Triclinic Na2AgAuPb2Se4 from first principles

Na2AgAuPb2Se4 was derived from NaAuPbSe2 (P2/c) by replacing 50% of the Au by Ag in an ordered pattern.

How was it computed?
The geometry is from HSE06 (VASP, 450 eV cutoff) under symmetry constraints. Values from r2SCAN (VASP) and the machine-learned potential SevenNet-l3i5 follow a separate relaxation.

Computing times, on virtual CPUs of a shared Intel Xeon server
Method | k-points | One run
HSE06 (VASP) | 2×3×2 | not given
r2SCAN (VASP) | 4×6×4 | not given
rSCAN (GPAW) | 4×6×4 | 4.3 min on 8 CPUs
SevenNet-l3i5 | n/a | under 1 s on 1 CPU
One run is the wall time to compute the 10-atom cell from scratch, at fixed geometry with those k-points, plus any analysis of its bands, orbitals and charges, which differs between methods. Semilocal runs correct the energies, forces and stresses of HSE06 (VASP) for a coarse k-mesh, and a single run's time leaves them out.

Spin-orbit coupling is left out of the properties listed below, though the crystal holds Pb. The HSE06 k-mesh is coarse, which can put its gap about 0.05 eV off.

Where are the atoms?
The crystal is triclinic (P-1). Its primitive cell in extended XYZ format, in Å:
10
Lattice="7.2962 0.1125 0.0259 0.0745 4.9694 -0.0027 -1.5238 -0.0288 7.7312" pbc="T T T"
Na -1.102 2.417 5.865
Na 6.949 2.636 1.89
Se 1.207 1.421 4.225
Se 4.64 3.632 3.53
Se 3.786 1.402 7.369
Se 2.061 3.651 0.386
Ag -0.762 -0.014 3.866
Au 0 0 0
Pb 2.571 4.281 5.768
Pb 3.276 0.772 1.986

What does the calculation predict?
Band gap (eV): HSE06 gives 1.49, r2SCAN gives 1.14
Formation energy (eV/atom): HSE06 gives −0.632, r2SCAN gives −0.672, SevenNet-l3i5 gives −0.571
Volume per atom (Å³): HSE06 gives 28.05, r2SCAN gives 27.51, SevenNet-l3i5 gives 28.67
Bulk modulus (GPa): SevenNet-l3i5 gives 18

In HSE06 the gap is indirect; the conduction edge is mainly Pb p. PBEsol in the program GPAW disagrees on the band gap, giving 0.61 eV. Local-orbital PBEsol in the program SIESTA disagrees on the band gap, giving 0.71 eV. Hartree-Fock in the program VASP has no result, as it failed a test of convergence.

What is known of its stability?
At 0 K, SevenNet-l3i5 finds no imaginary vibration in a supercell of 80 atoms.